Relaxed structures: Ti3Ir

A uniaxial stress strained Ti3Ir along [110]. Positive strain is tensile. The atoms and the rest of the lattice relaxed, so that the only stress is the imposed one.

Ti3Ir (Pm-3n), relaxed in r2SCAN-L (VASP):
{"group": "Pm-3n", "cell": {"a": 5.006}, "sites": [["Ir", "2a", 0, 0, 0], ["Ti", "6c", 0, 0.5, 0.25]]}

Ti3Ir (Pm-3n), +0.75% uniaxial strain along [110], relaxed in r2SCAN (our DFT code):
{"group": "Cccm", "cell": {"a": 6.903, "b": 7.118, "c": 5.079}, "sites": [["Ir", "4e", 0.25, 0.25, 0], ["Ti", "4b", 0, 0.5, 0.25], ["Ti", "8l", 0.1179, 0.1319, 0.5]]}

Ti3Ir (Pm-3n), +0.75% uniaxial strain along [110], relaxed in PBEsol (our DFT code):
{"group": "Cccm", "cell": {"a": 6.904, "b": 7.061, "c": 4.997}, "sites": [["Ir", "4e", 0.25, 0.25, 0], ["Ti", "4b", 0, 0.5, 0.25], ["Ti", "8l", 0.1198, 0.13, 0.5]]}

Ti3Ir (Pm-3n), +0.75% uniaxial strain along [110], relaxed in r2SCAN-L (VASP):
{"group": "Cccm", "cell": {"a": 6.937, "b": 7.133, "c": 5.075}, "sites": [["Ir", "4e", 0.25, 0.25, 0], ["Ti", "4b", 0, 0.5, 0.25], ["Ti", "8l", 0.1187, 0.131, 0.5]]}

Ti3Ir (Pm-3n), +0.75% uniaxial strain along [110], relaxed in HSE06 (our DFT code):
{"group": "Cccm", "cell": {"a": 6.805, "b": 7.1, "c": 5.129}, "sites": [["Ir", "4e", 0.25, 0.25, 0], ["Ti", "4b", 0, 0.5, 0.25], ["Ti", "8l", 0.1159, 0.1344, 0.5]]}

Ti3Ir (Pm-3n), +1.5% uniaxial strain along [110], relaxed in r2SCAN (our DFT code):
{"group": "Cccm", "cell": {"a": 6.877, "b": 7.171, "c": 5.072}, "sites": [["Ir", "4e", 0.25, 0.25, 0], ["Ti", "4b", 0, 0.5, 0.25], ["Ti", "8l", 0.1168, 0.1327, 0.5]]}

Ti3Ir (Pm-3n), +1.5% uniaxial strain along [110], relaxed in PBEsol (our DFT code):
{"group": "Cccm", "cell": {"a": 6.866, "b": 7.114, "c": 4.996}, "sites": [["Ir", "4e", 0.25, 0.25, 0], ["Ti", "4b", 0, 0.5, 0.25], ["Ti", "8l", 0.1183, 0.1311, 0.5]]}

Ti3Ir (Pm-3n), +1.5% uniaxial strain along [110], relaxed in r2SCAN-L (VASP):
{"group": "Cccm", "cell": {"a": 6.91, "b": 7.186, "c": 5.067}, "sites": [["Ir", "4e", 0.25, 0.25, 0], ["Ti", "4b", 0, 0.5, 0.25], ["Ti", "8l", 0.1175, 0.1319, 0.5]]}

Ti3Ir (Pm-3n), +1.5% uniaxial strain along [110], relaxed in HSE06 (our DFT code):
{"group": "Cccm", "cell": {"a": 6.782, "b": 7.153, "c": 5.12}, "sites": [["Ir", "4e", 0.25, 0.25, 0], ["Ti", "4b", 0, 0.5, 0.25], ["Ti", "8l", 0.115, 0.1349, 0.5]]}

Ti3Ir (Pm-3n), +2.25% uniaxial strain along [110], relaxed in r2SCAN (our DFT code):
{"group": "Cccm", "cell": {"a": 6.857, "b": 7.224, "c": 5.061}, "sites": [["Ir", "4e", 0.25, 0.25, 0], ["Ti", "4b", 0, 0.5, 0.25], ["Ti", "8l", 0.116, 0.1332, 0.5]]}

Ti3Ir (Pm-3n), +2.25% uniaxial strain along [110], relaxed in PBEsol (our DFT code):
{"group": "Cccm", "cell": {"a": 6.844, "b": 7.166, "c": 4.987}, "sites": [["Ir", "4e", 0.25, 0.25, 0], ["Ti", "4b", 0, 0.5, 0.25], ["Ti", "8l", 0.1174, 0.1318, 0.5]]}

Ti3Ir (Pm-3n), +2.25% uniaxial strain along [110], relaxed in r2SCAN-L (VASP):
{"group": "Cccm", "cell": {"a": 6.887, "b": 7.239, "c": 5.059}, "sites": [["Ir", "4e", 0.25, 0.25, 0], ["Ti", "4b", 0, 0.5, 0.25], ["Ti", "8l", 0.1166, 0.1325, 0.5]]}

Ti3Ir (Pm-3n), +2.25% uniaxial strain along [110], relaxed in HSE06 (our DFT code):
{"group": "Cccm", "cell": {"a": 6.766, "b": 7.205, "c": 5.108}, "sites": [["Ir", "4e", 0.25, 0.25, 0], ["Ti", "4b", 0, 0.5, 0.25], ["Ti", "8l", 0.1145, 0.1351, 0.5]]}

Ti3Ir (Pm-3n), +2.25% uniaxial strain along [110], other dimensions held, relaxed in r2SCAN (our DFT code):
{"group": "Cccm", "cell": {"a": 7.065, "b": 7.224, "c": 4.996}, "sites": [["Ir", "4e", 0.25, 0.25, 0], ["Ti", "4b", 0, 0.5, 0.25], ["Ti", "8l", 0.1193, 0.13, 0.5]]}

Ti3Ir (Pm-3n), +2.25% uniaxial strain along [110], other dimensions held, relaxed in PBEsol (our DFT code):
{"group": "Cccm", "cell": {"a": 7.009, "b": 7.166, "c": 4.956}, "sites": [["Ir", "4e", 0.25, 0.25, 0], ["Ti", "4b", 0, 0.5, 0.25], ["Ti", "8l", 0.1203, 0.1292, 0.5]]}

Ti3Ir (Pm-3n), +2.25% uniaxial strain along [110], other dimensions held, relaxed in r2SCAN-L (VASP):
{"group": "Cccm", "cell": {"a": 7.08, "b": 7.239, "c": 5.006}, "sites": [["Ir", "4e", 0.25, 0.25, 0], ["Ti", "4b", 0, 0.5, 0.25], ["Ti", "8l", 0.1197, 0.1296, 0.5]]}

Ti3Ir (Pm-3n), +2.25% uniaxial strain along [110], other dimensions held, relaxed in HSE06 (our DFT code):
{"group": "Cccm", "cell": {"a": 7.047, "b": 7.205, "c": 4.983}, "sites": [["Ir", "4e", 0.25, 0.25, 0], ["Ti", "4b", 0, 0.5, 0.25], ["Ti", "8l", 0.1175, 0.1308, 0.5]]}
